MoW3Te8 (Cc)

This crystal was modelled from MoTe2 (P21/m) by replacing 75% of the Mo by W in an ordered pattern, then rearranging the Mo and W atoms into a pattern of space group Cc.

Structure relaxed by r2SCAN+D3(BJ) in our DFT code. Also run on that structure: the hybrid HSE06+D3(BJ) (our DFT code) and the hybrid HSE12s (our DFT code). Relaxed separately: rVV10 (our DFT code).

Computing times, on virtual CPUs of a shared AMD EPYC server
Method | k-points | One run
r2SCAN+D3(BJ) (our DFT code) | 5×5×5 | 3.3 min on 8 CPUs
r2SCAN+D3(BJ) (VASP) | 5×5×5 | not given
rVV10 (our DFT code) | 5×5×5 | 3.7 min on 4 CPUs
HSE06+D3(BJ) (our DFT code) | 5×5×5 | 7.1 min on 16 CPUs
HSE12s (our DFT code) | 5×5×5 | 5.8 min on 16 CPUs
One run is the wall time to compute the 24-atom cell from scratch, at fixed geometry with those k-points, plus any analysis of its bands, orbitals and charges, which differs between methods.

HSE06+D3(BJ) tends to make a metal's bands too wide and its moments too large, so a GGA is often nearer to measurement. HSE12s tends to make a metal's bands too wide and its moments too large, so a GGA is often nearer to measurement. HSE12s is a refit of the screened hybrid HSE06, with more exact exchange of half the range. The density of states is a broadened average over interpolated bands, and can be 20% or more from the value at the Fermi level itself.

data_MoW3Te8
_symmetry_space_group_name_H-M 'Cc'
_symmetry_Int_Tables_number 9
_cell_length_a 6.999
_cell_length_b 12.562
_cell_length_c 14.637
_cell_angle_alpha 90
_cell_angle_beta 103.83
_cell_angle_gamma 90
loop_
_atom_site_label
_atom_site_fract_x
_atom_site_fract_y
_atom_site_fract_z
Mo1 0.2458 0.7132 0.4925
W1 0.2473 0.2132 0.4926
W2 0.0026 0.4652 0.0075
W3 0.0054 0.0351 0.5075
Te1 0.0509 0.6627 0.1019
Te2 0.0517 0.1624 0.1022
Te3 0.1996 0.4113 0.3981
Te4 0.199 0.0892 0.898
Te5 0.4274 0.1633 0.3542
Te6 0.4275 0.6638 0.3546
Te7 0.3235 0.0845 0.6463
Te8 0.3228 0.4162 0.1452

Property | r2SCAN+D3(BJ) | HSE06+D3(BJ) | rVV10 | HSE12s
Formation energy (eV/atom) | −0.158 | n/a | −0.048 | n/a
Volume per atom (Å³) | 26.03 | n/a | 27.01 | n/a
Density of states within 0.4 eV of E_F (states/eV per atom) | 0.24 | 0.16 | 0.31 | 0.16

It has no band gap in r2SCAN+D3(BJ), and the states at the Fermi level are mainly Te p and W d. It has none in HSE06+D3(BJ) or HSE12s either.